Relaxed structures: Pb5Se2Te3

Films of Pb5Se2Te3 with (11-20) faces were cut to different thicknesses. Each has the bulk's composition, and bare surfaces. Indices refer to the conventional cell of the ordered crystal (R-3m). On the cubic axes of the simpler crystal in which Se and Te aren't told apart, (11-20) is of the type {110}. The in-plane lattice was held at the bulk's, and all atoms relaxed.

Pb5Se2Te3 (R-3m), relaxed in HSE06:
{"group": "R-3m", "cell": {"a": 4.509, "c": 55.232}, "sites": [["Pb", "3b", 0, 0, 0.5], ["Pb", "6c", 0, 0, 0.1048], ["Pb", "6c", 0, 0, 0.2984], ["Se", "6c", 0, 0, 0.1978], ["Te", "3a", 0, 0, 0], ["Te", "6c", 0, 0, 0.4031]]}

Pb5Se2Te3 (R-3m), relaxed in r2SCAN+rVV10:
{"group": "R-3m", "cell": {"a": 4.491, "c": 54.925}, "sites": [["Pb", "3b", 0, 0, 0.5], ["Pb", "6c", 0, 0, 0.1051], ["Pb", "6c", 0, 0, 0.2984], ["Se", "6c", 0, 0, 0.1976], ["Te", "3a", 0, 0, 0], ["Te", "6c", 0, 0, 0.4032]]}

The (11-20) surface of Pb5Se2Te3 (R-3m), 4.5 Å film, relaxed in HSE06:
20
Lattice="18.5937 0.0014 0 -1.0933 7.7357 0 0 0 15.2309" pbc="T T F"
Te 14.63 0.807 6.45
Te -0.545 3.868 6.398
Te 2.873 6.93 6.45
Pb 9.298 0.001 6.615
Pb 12.411 3.223 6.701
Pb 5.091 4.514 6.702
Pb 1.698 1.517 6.834
Se 7.207 2.276 6.842
Se 10.295 5.461 6.841
Pb 15.805 6.22 6.834
Se 10.842 1.593 8.389
Pb 16.352 2.352 8.397
Pb 1.151 5.385 8.397
Se 6.661 6.144 8.39
Pb 5.638 0.646 8.53
Pb 11.865 7.091 8.529
Pb 8.751 3.869 8.616
Te 0.001 0 8.833
Te 3.419 3.062 8.781
Te 14.083 4.675 8.78

The (11-20) surface of Pb5Se2Te3 (R-3m), 4.5 Å film, relaxed in PBEsol:
20
Lattice="18.363 -0.0039 0 -1.0819 7.6477 0 0 0 15.2309" pbc="T T F"
Te -0.539 3.824 6.328
Te 14.449 0.767 6.382
Te 2.835 6.877 6.386
Pb 9.182 -0.002 6.655
Pb 12.265 3.154 6.749
Se 7.117 2.266 6.771
Pb 5.017 4.49 6.753
Se 10.165 5.378 6.769
Pb 1.674 1.513 6.895
Pb 15.61 6.13 6.893
Pb 16.15 2.306 8.336
Pb 1.132 5.337 8.338
Pb 5.559 0.666 8.482
Se 10.707 1.554 8.46
Se 6.577 6.09 8.462
Pb 11.725 6.978 8.478
Pb 8.642 3.822 8.576
Te 3.375 3.053 8.849
Te 13.907 4.591 8.845
Te 0 0 8.903

The (11-20) surface of Pb5Se2Te3 (R-3m), 4.5 Å film, relaxed in r2SCAN:
20
Lattice="18.6226 -0.0056 0 -1.0979 7.7478 0 0 0 15.2309" pbc="T T F"
Te 14.642 0.8 6.45
Te -0.548 3.874 6.392
Te 2.885 6.943 6.451
Pb 9.312 -0.003 6.587
Pb 12.423 3.235 6.682
Pb 5.104 4.507 6.683
Pb 1.703 1.518 6.832
Pb 15.824 6.224 6.832
Se 7.223 2.275 6.864
Se 10.303 5.467 6.863
Se 10.852 1.593 8.367
Pb 16.373 2.351 8.398
Pb 1.154 5.392 8.399
Se 6.674 6.149 8.368
Pb 5.653 0.633 8.549
Pb 11.874 7.109 8.548
Pb 8.764 3.871 8.644
Te 0.001 0 8.839
Te 3.434 3.069 8.781
Te 14.093 4.674 8.78

The (11-20) surface of Pb5Se2Te3 (R-3m), 4.5 Å film, relaxed in r2SCAN+rVV10:
20
Lattice="18.4882 -0.0059 0 -1.0901 7.7012 0 0 0 15.2309" pbc="T T F"
Te 14.534 0.794 6.447
Te -0.544 3.851 6.382
Te 2.866 6.901 6.448
Pb 9.245 -0.003 6.567
Pb 12.338 3.227 6.668
Pb 5.062 4.469 6.669
Pb 1.689 1.507 6.833
Pb 15.711 6.189 6.833
Se 7.171 2.257 6.878
Se 10.229 5.439 6.878
Se 10.774 1.588 8.352
Pb 16.257 2.338 8.397
Pb 1.144 5.357 8.398
Se 6.626 6.107 8.353
Pb 5.607 0.618 8.563
Pb 11.793 7.077 8.562
Pb 8.7 3.848 8.664
Te 0.001 0 8.849
Te 3.411 3.051 8.784
Te 13.989 4.645 8.783

The (11-20) surface of Pb5Se2Te3 (R-3m), 6.7 Å film, relaxed in HSE06:
30
Lattice="18.5937 0.0014 0 -1.0933 7.7357 0 0 0 17.4599" pbc="T T F"
Te 2.743 6.965 6.343
Te 14.597 0.822 6.527
Pb 1.869 1.322 6.522
Te 17.967 3.879 6.465
Se 7.13 2.44 6.583
Pb 5.37 4.426 6.567
Pb 15.984 5.978 6.6
Pb 12.569 2.866 6.713
Se 10.293 5.561 6.714
Pb 8.473 7.498 6.711
Pb 5.6 0.757 8.606
Te 0.001 0 8.73
Te 3.386 3.085 8.67
Pb 8.752 3.869 8.73
Pb 1.142 5.411 8.679
Se 6.647 6.189 8.688
Se 10.856 1.549 8.772
Pb 16.361 2.326 8.781
Te 14.117 4.652 8.79
Pb 11.903 6.98 8.854
Pb 9.03 0.239 10.749
Se 7.21 2.176 10.746
Pb 4.934 4.872 10.747
Pb 1.519 1.759 10.859
Pb 12.133 3.312 10.893
Se 10.373 5.297 10.877
Pb 15.634 6.415 10.938
Te 2.906 6.915 10.933
Te -0.464 3.858 10.995
Te 14.76 0.772 11.117

The (11-20) surface of Pb5Se2Te3 (R-3m), 6.7 Å film, relaxed in PBEsol:
30
Lattice="18.363 -0.0039 0 -1.0819 7.6477 0 0 0 17.4599" pbc="T T F"
Te 2.728 6.858 6.382
Pb 1.8 1.344 6.537
Te 17.761 3.813 6.489
Te 14.436 0.796 6.555
Se 7.067 2.37 6.61
Pb 5.285 4.403 6.586
Pb 15.731 5.956 6.618
Pb 12.366 2.88 6.736
Se 10.196 5.455 6.731
Pb 8.354 7.439 6.727
Pb 5.528 0.745 8.597
Te 0.001 0 8.73
Te 3.342 3.049 8.66
Pb 8.642 3.822 8.73
Pb 1.125 5.347 8.677
Se 6.565 6.119 8.68
Se 10.718 1.525 8.779
Pb 16.159 2.296 8.783
Te 13.942 4.595 8.8
Pb 11.755 6.899 8.863
Pb 8.929 0.205 10.733
Se 7.087 2.189 10.729
Pb 4.918 4.764 10.724
Pb 1.553 1.688 10.842
Se 10.217 5.274 10.85
Pb 11.999 3.24 10.874
Pb 15.484 6.299 10.923
Te 2.848 6.848 10.905
Te -0.477 3.83 10.97
Te 14.555 0.786 11.078

The (11-20) surface of Pb5Se2Te3 (R-3m), 6.7 Å film, relaxed in r2SCAN:
30
Lattice="18.6226 -0.0056 0 -1.0979 7.7478 0 0 0 17.4599" pbc="T T F"
Te 2.754 6.971 6.337
Te 14.607 0.825 6.52
Pb 1.875 1.322 6.514
Te 17.992 3.881 6.461
Se 7.152 2.431 6.585
Pb 5.391 4.433 6.556
Pb 15.997 5.984 6.597
Pb 12.566 2.874 6.706
Se 10.303 5.566 6.715
Pb 8.478 7.517 6.702
Pb 5.615 0.755 8.607
Te 0.001 0 8.73
Te 3.401 3.092 8.662
Pb 8.764 3.871 8.73
Pb 1.147 5.419 8.68
Se 6.661 6.197 8.683
Se 10.866 1.545 8.777
Pb 16.381 2.323 8.78
Te 14.127 4.65 8.798
Pb 11.913 6.988 8.853
Se 7.224 2.177 10.745
Pb 9.05 0.225 10.758
Pb 4.962 4.868 10.753
Pb 1.531 1.759 10.863
Pb 12.137 3.309 10.904
Se 10.375 5.311 10.875
Pb 15.652 6.42 10.946
Te 2.92 6.917 10.94
Te -0.464 3.861 10.999
Te 14.773 0.771 11.122

The (11-20) surface of Pb5Se2Te3 (R-3m), 6.7 Å film, relaxed in r2SCAN+rVV10:
30
Lattice="18.4882 -0.0059 0 -1.0901 7.7012 0 0 0 17.4599" pbc="T T F"
Te 2.746 6.917 6.352
Te 14.509 0.819 6.522
Pb 1.853 1.324 6.519
Te 17.872 3.851 6.469
Se 7.112 2.396 6.594
Pb 5.35 4.411 6.559
Pb 15.867 5.961 6.599
Pb 12.456 2.872 6.705
Se 10.236 5.521 6.716
Pb 8.408 7.483 6.7
Pb 5.575 0.743 8.61
Te 0.001 0 8.73
Te 3.379 3.074 8.664
Pb 8.7 3.848 8.73
Pb 1.139 5.384 8.682
Se 6.615 6.16 8.683
Se 10.786 1.536 8.777
Pb 16.262 2.311 8.777
Te 14.022 4.621 8.796
Pb 11.826 6.952 8.85
Se 7.165 2.174 10.744
Pb 8.993 0.212 10.76
Pb 4.944 4.823 10.755
Pb 1.533 1.734 10.861
Pb 12.05 3.284 10.901
Se 10.289 5.299 10.866
Pb 15.548 6.371 10.941
Te 2.892 6.876 10.938
Te -0.471 3.844 10.991
Te 14.655 0.779 11.108

The (11-20) surface of Pb5Se2Te3 (R-3m), 8.9 Å film, relaxed in HSE06:
40
Lattice="18.5937 0.0014 0 -1.0933 7.7357 0 0 0 19.6889" pbc="T T F"
Te -0.545 3.868 6.219
Te 14.605 0.779 6.28
Te 2.898 6.958 6.281
Pb 1.697 1.514 6.613
Se 7.236 2.321 6.64
Pb 12.351 3.165 6.636
Pb 5.158 4.565 6.636
Se 10.267 5.417 6.64
Pb 15.812 6.219 6.613
Pb 8.208 7.732 6.664
Pb 16.354 2.332 8.256
Pb 1.152 5.405 8.256
Pb 5.629 0.718 8.389
Pb 11.876 7.018 8.39
Se 10.866 1.574 8.475
Pb 8.753 3.867 8.514
Se 6.638 6.161 8.475
Te 0.002 0 8.643
Te 3.376 3.058 8.617
Te 14.128 4.678 8.616
Te -0.545 3.868 11.046
Te 14.674 0.811 11.072
Te 2.829 6.927 11.073
Pb 9.298 0.002 11.175
Se 7.185 2.295 11.214
Se 10.319 5.444 11.214
Pb 12.421 3.152 11.299
Pb 5.081 4.587 11.299
Pb 1.697 1.538 11.433
Pb 15.805 6.2 11.433
Se 10.815 1.548 13.049
Pb 8.749 3.873 13.025
Se 6.69 6.188 13.049
Pb 5.699 0.704 13.053
Pb 16.354 2.355 13.076
Pb 1.145 5.386 13.076
Pb 11.799 7.04 13.053
Te 3.445 3.09 13.408
Te 14.059 4.647 13.408
Te 0.002 0 13.47

The (11-20) surface of Pb5Se2Te3 (R-3m), 8.9 Å film, relaxed in PBEsol:
40
Lattice="18.363 -0.0039 0 -1.0819 7.6477 0 0 0 19.6889" pbc="T T F"
Te -0.539 3.824 6.237
Te 14.413 0.752 6.31
Te 2.873 6.891 6.311
Se 7.154 2.3 6.637
Se 10.131 5.343 6.637
Pb 1.668 1.496 6.719
Pb 15.618 6.146 6.719
Pb 12.201 3.109 6.754
Pb 5.085 4.533 6.755
Pb 8.102 7.645 6.799
Pb 16.149 2.293 8.288
Pb 1.136 5.35 8.289
Pb 5.575 0.738 8.431
Pb 11.71 6.904 8.431
Se 10.739 1.552 8.638
Pb 8.643 3.821 8.551
Se 6.547 6.09 8.639
Te 3.324 3.025 8.74
Te 13.962 4.618 8.739
Te 0.002 0 8.777
Te 14.502 0.795 10.949
Te -0.54 3.824 10.912
Te 2.782 6.85 10.95
Pb 9.183 -0.001 11.138
Se 7.087 2.268 11.051
Se 10.197 5.377 11.05
Pb 12.25 3.082 11.258
Pb 5.033 4.563 11.258
Pb 1.676 1.527 11.401
Pb 15.607 6.118 11.4
Pb 5.624 0.711 12.935
Pb 8.642 3.823 12.89
Pb 11.659 6.935 12.934
Pb 16.158 2.324 12.97
Pb 1.125 5.321 12.97
Se 10.671 1.52 13.052
Se 6.613 6.125 13.052
Te 3.413 3.068 13.379
Te 13.87 4.577 13.378
Te 0.001 0 13.452

The (11-20) surface of Pb5Se2Te3 (R-3m), 8.9 Å film, relaxed in r2SCAN:
40
Lattice="18.6226 -0.0056 0 -1.0979 7.7478 0 0 0 19.6889" pbc="T T F"
Te -0.546 3.874 6.204
Te 14.616 0.771 6.274
Te 2.913 6.971 6.275
Pb 1.7 1.514 6.604
Pb 12.358 3.166 6.63
Pb 5.174 4.571 6.631
Se 10.273 5.418 6.65
Pb 15.832 6.226 6.604
Se 7.255 2.323 6.65
Pb 8.217 7.741 6.666
Pb 16.376 2.328 8.248
Pb 1.154 5.413 8.249
Pb 5.644 0.719 8.401
Pb 11.886 7.022 8.4
Se 10.882 1.573 8.485
Pb 8.765 3.87 8.537
Se 6.648 6.167 8.486
Te 0.003 -0.001 8.645
Te 3.384 3.062 8.615
Te 14.146 4.678 8.613
Te -0.548 3.874 11.044
Te 14.693 0.806 11.074
Te 2.833 6.938 11.076
Pb 9.312 -0.001 11.152
Se 7.196 2.296 11.204
Se 10.331 5.45 11.203
Pb 12.433 3.15 11.288
Pb 5.093 4.595 11.289
Pb 1.701 1.541 11.441
Pb 15.825 6.203 11.44
Se 10.822 1.545 13.038
Pb 8.762 3.875 13.023
Se 6.706 6.198 13.039
Pb 5.719 0.702 13.059
Pb 16.377 2.355 13.085
Pb 1.147 5.39 13.085
Pb 11.805 7.046 13.058
Te 3.461 3.098 13.415
Te 14.066 4.645 13.414
Te 0.001 0 13.485

The (11-20) surface of Pb5Se2Te3 (R-3m), 8.9 Å film, relaxed in r2SCAN+rVV10:
40
Lattice="18.4882 -0.0059 0 -1.0901 7.7012 0 0 0 19.6889" pbc="T T F"
Te -0.543 3.85 6.229
Te 14.503 0.76 6.303
Te 2.899 6.935 6.303
Pb 1.681 1.501 6.642
Pb 15.722 6.193 6.642
Se 7.208 2.312 6.669
Pb 12.272 3.147 6.666
Pb 5.131 4.546 6.666
Se 10.194 5.383 6.669
Pb 8.157 7.697 6.706
Pb 16.256 2.311 8.28
Pb 1.147 5.384 8.28
Pb 5.61 0.724 8.436
Pb 11.792 6.971 8.436
Se 10.807 1.567 8.537
Se 6.595 6.127 8.537
Pb 8.701 3.847 8.571
Te 0.002 0 8.701
Te 3.353 3.041 8.657
Te 14.049 4.653 8.657
Te 14.593 0.803 11.031
Te -0.544 3.851 10.988
Te 2.807 6.893 11.032
Pb 9.245 -0.002 11.118
Se 7.139 2.278 11.152
Se 10.261 5.419 11.152
Pb 12.336 3.121 11.253
Pb 5.064 4.575 11.253
Pb 1.691 1.534 11.409
Pb 15.71 6.162 11.409
Pb 5.674 0.697 13.023
Se 10.738 1.533 13.02
Pb 16.265 2.344 13.047
Pb 8.7 3.849 12.983
Pb 1.135 5.353 13.047
Se 6.663 6.163 13.02
Pb 11.725 7 13.023
Te 3.443 3.085 13.386
Te 13.958 4.611 13.386
Te 0.001 0 13.46
